Relaxed structures: CuAl2O4

In CuAl2O4, one Cu atom in 4 was replaced by Mg, Se or Cd. All runs used one cell of 28 atoms, in which the atoms and the lattice relaxed.

Mg substituting for Cu in CuAl2O4 (I41/amd), 1 in 4, spin-polarized, relaxed in PBEsol:
{"group": "P-4m2", "cell": {"a": 5.723, "c": 8.074}, "sites": [["Al", "4j", 0, 0.2515, 0.3741], ["Al", "4k", 0.249, 0.5, 0.1254], ["Cu", "1a", 0, 0, 0], ["Cu", "2g", 0, 0.5, 0.7534], ["Mg", "1c", 0.5, 0.5, 0.5], ["O", "4j", 0, 0.2223, 0.6113], ["O", "4j", 0, 0.2789, 0.1378], ["O", "4k", 0.2223, 0.5, 0.361], ["O", "4k", 0.2795, 0.5, 0.8886]]}

Mg substituting for Cu in CuAl2O4 (I41/amd), 1 in 4, spin-polarized, relaxed in r2SCAN (doubtful: the cells may differ in a second way, such as a distortion that only some of them made, so their differences needn't come from the stated change):
{"group": "P-4m2", "cell": {"a": 5.826, "c": 7.726}, "sites": [["Al", "4j", 0, 0.2508, 0.3739], ["Al", "4k", 0.2485, 0.5, 0.1241], ["Cu", "1a", 0, 0, 0], ["Cu", "2g", 0, 0.5, 0.756], ["Mg", "1c", 0.5, 0.5, 0.5], ["O", "4j", 0, 0.2145, 0.6197], ["O", "4j", 0, 0.2862, 0.1277], ["O", "4k", 0.2159, 0.5, 0.3661], ["O", "4k", 0.2876, 0.5, 0.8797]]}

Se substituting for Cu in CuAl2O4 (I41/amd), 1 in 4, spin-polarized, relaxed in PBEsol:
{"group": "P-4m2", "cell": {"a": 5.769, "c": 8.155}, "sites": [["Al", "4j", 0, 0.2371, 0.3721], ["Al", "4k", 0.2485, 0.5, 0.1161], ["Cu", "1a", 0, 0, 0], ["Cu", "2g", 0, 0.5, 0.7487], ["O", "4j", 0, 0.2218, 0.6072], ["O", "4j", 0, 0.2829, 0.1443], ["O", "4k", 0.2183, 0.5, 0.3631], ["O", "4k", 0.2828, 0.5, 0.8874], ["Se", "1c", 0.5, 0.5, 0.5]]}

Se substituting for Cu in CuAl2O4 (I41/amd), 1 in 4, spin-polarized, relaxed in r2SCAN:
{"group": "P-4m2", "cell": {"a": 5.756, "c": 8.184}, "sites": [["Al", "4j", 0, 0.2372, 0.3721], ["Al", "4k", 0.2487, 0.5, 0.1158], ["Cu", "1a", 0, 0, 0], ["Cu", "2g", 0, 0.5, 0.7473], ["O", "4j", 0, 0.2215, 0.6061], ["O", "4j", 0, 0.2835, 0.146], ["O", "4k", 0.2187, 0.5, 0.3632], ["O", "4k", 0.2829, 0.5, 0.8887], ["Se", "1c", 0.5, 0.5, 0.5]]}

Cd substituting for Cu in CuAl2O4 (I41/amd), 1 in 4, spin-polarized, relaxed in PBEsol:
{"group": "P-4m2", "cell": {"a": 5.787, "c": 8.106}, "sites": [["Al", "4j", 0, 0.2482, 0.3703], ["Al", "4k", 0.2475, 0.5, 0.1207], ["Cd", "1c", 0.5, 0.5, 0.5], ["Cu", "1a", 0, 0, 0], ["Cu", "2g", 0, 0.5, 0.7531], ["O", "4j", 0, 0.2212, 0.6111], ["O", "4j", 0, 0.2789, 0.1312], ["O", "4k", 0.2086, 0.5, 0.3507], ["O", "4k", 0.2815, 0.5, 0.8872]]}

Cd substituting for Cu in CuAl2O4 (I41/amd), 1 in 4, spin-polarized, relaxed in r2SCAN (doubtful: the cells may differ in a second way, such as a distortion that only some of them made, so their differences needn't come from the stated change):
{"group": "P-4m2", "cell": {"a": 5.876, "c": 7.816}, "sites": [["Al", "4j", 0, 0.2482, 0.37], ["Al", "4k", 0.2464, 0.5, 0.12], ["Cd", "1c", 0.5, 0.5, 0.5], ["Cu", "1a", 0, 0, 0], ["Cu", "2g", 0, 0.5, 0.7573], ["O", "4j", 0, 0.2151, 0.6181], ["O", "4j", 0, 0.2848, 0.1233], ["O", "4k", 0.203, 0.5, 0.3548], ["O", "4k", 0.2884, 0.5, 0.88]]}
